Relaxed structures: Y2Sc2InN5

Biaxial strain was applied to Y2Sc2InN5 in the (001) plane. Positive strain is tensile. Indices refer to the conventional cell of the ordered crystal (I4/mmm). The atoms and the rest of the lattice relaxed, so that the only stress is the imposed one.

Y2Sc2InN5 (I4/mmm), -0.8% biaxial strain in the (001) plane, relaxed in PBEsol (VASP):
{"group": "I4/mmm", "cell": {"a": 3.298, "c": 23.304}, "sites": [["In", "2a", 0, 0, 0], ["N", "2b", 0, 0, 0.5], ["N", "4e", 0, 0, 0.0974], ["N", "4e", 0, 0, 0.3049], ["Sc", "4e", 0, 0, 0.4043], ["Y", "4e", 0, 0, 0.1964]]}

Y2Sc2InN5 (I4/mmm), -1.6% biaxial strain in the (001) plane, relaxed in PBEsol (VASP):
{"group": "I4/mmm", "cell": {"a": 3.272, "c": 23.425}, "sites": [["In", "2a", 0, 0, 0], ["N", "2b", 0, 0, 0.5], ["N", "4e", 0, 0, 0.0976], ["N", "4e", 0, 0, 0.3048], ["Sc", "4e", 0, 0, 0.4042], ["Y", "4e", 0, 0, 0.1964]]}

Y2Sc2InN5 (I4/mmm), -2.4% biaxial strain in the (001) plane, relaxed in PBEsol (VASP):
{"group": "I4/mmm", "cell": {"a": 3.245, "c": 23.548}, "sites": [["In", "2a", 0, 0, 0], ["N", "2b", 0, 0, 0.5], ["N", "4e", 0, 0, 0.0977], ["N", "4e", 0, 0, 0.3048], ["Sc", "4e", 0, 0, 0.404], ["Y", "4e", 0, 0, 0.1965]]}

Y2Sc2InN5 (I4/mmm), -2.4% biaxial strain in the (001) plane, other dimensions held, relaxed in PBEsol (VASP):
{"group": "I4/mmm", "cell": {"a": 3.245, "c": 23.188}, "sites": [["In", "2a", 0, 0, 0], ["N", "2b", 0, 0, 0.5], ["N", "4e", 0, 0, 0.0977], ["N", "4e", 0, 0, 0.3046], ["Sc", "4e", 0, 0, 0.404], ["Y", "4e", 0, 0, 0.1967]]}
